Relaxed structures: LaPd

In LaPd, every La atom was replaced by Sr or Ba. Each began in the structure of LaPd, and the atoms and the lattice relaxed within its symmetry.

LaPd (Cmcm), relaxed in vdW-DF2 (SIESTA):
{"group": "Cmcm", "cell": {"a": 4.093, "b": 11.602, "c": 4.772}, "sites": [["La", "4c", 0, 0.1341, 0.75], ["Pd", "4c", 0, 0.4059, 0.75]]}

SrPd (Cmcm), relaxed in PBEsol (VASP):
{"group": "Cmcm", "cell": {"a": 4.215, "b": 11.153, "c": 4.463}, "sites": [["Pd", "4c", 0, 0.43, 0.75], ["Sr", "4c", 0, 0.14, 0.75]]}

SrPd (Cmcm), relaxed in LDA (GPAW):
{"group": "Cmcm", "cell": {"a": 4.156, "b": 10.975, "c": 4.397}, "sites": [["Pd", "4c", 0, 0.429, 0.75], ["Sr", "4c", 0, 0.1404, 0.75]]}

SrPd (Cmcm), relaxed in vdW-DF2 (SIESTA):
{"group": "Cmcm", "cell": {"a": 4.284, "b": 11.651, "c": 4.724}, "sites": [["Pd", "4c", 0, 0.4199, 0.75], ["Sr", "4c", 0, 0.1377, 0.75]]}

BaPd (Cmcm), relaxed in PBEsol (VASP) (doubtful):
{"group": "Cmcm", "cell": {"a": 4.353, "b": 11.547, "c": 4.595}, "sites": [["Ba", "4c", 0, 0.1394, 0.75], ["Pd", "4c", 0, 0.4311, 0.75]]}

BaPd (Cmcm), relaxed in LDA (GPAW):
{"group": "Cmcm", "cell": {"a": 4.349, "b": 11.411, "c": 4.527}, "sites": [["Ba", "4c", 0, 0.1407, 0.75], ["Pd", "4c", 0, 0.4318, 0.75]]}

BaPd (Cmcm), relaxed in vdW-DF2 (SIESTA):
{"group": "Cmcm", "cell": {"a": 4.466, "b": 12.296, "c": 4.993}, "sites": [["Ba", "4c", 0, 0.1353, 0.75], ["Pd", "4c", 0, 0.417, 0.75]]}

SrPd (Cmcm), held on the lattice of LaPd, relaxed in PBEsol (VASP):
{"group": "Cmcm", "cell": {"a": 3.922, "b": 10.914, "c": 4.583}, "sites": [["Pd", "4c", 0, 0.427, 0.75], ["Sr", "4c", 0, 0.1409, 0.75]]}

SrPd (Cmcm), held on the lattice of LaPd, relaxed in LDA (GPAW):
{"group": "Cmcm", "cell": {"a": 3.897, "b": 10.839, "c": 4.522}, "sites": [["Pd", "4c", 0, 0.4271, 0.75], ["Sr", "4c", 0, 0.1409, 0.75]]}

SrPd (Cmcm), held on the lattice of LaPd, relaxed in vdW-DF2 (SIESTA):
{"group": "Cmcm", "cell": {"a": 4.093, "b": 11.6, "c": 4.772}, "sites": [["Pd", "4c", 0, 0.417, 0.75], ["Sr", "4c", 0, 0.137, 0.75]]}
